Relaxed structures: SnO2

In SnO2, every Sn atom was replaced by Ti or Zr. Each began in the structure of SnO2, and the atoms and the lattice relaxed within its symmetry.

TiO2 (Pbcn), held on the lattice of SnO2, relaxed in r2SCAN (VASP):
{"group": "Pbcn", "cell": {"a": 4.739, "b": 5.754, "c": 5.248}, "sites": [["O", "8d", 0.2278, 0.3687, 0.5822], ["Ti", "4c", 0, 0.3182, 0.25]]}
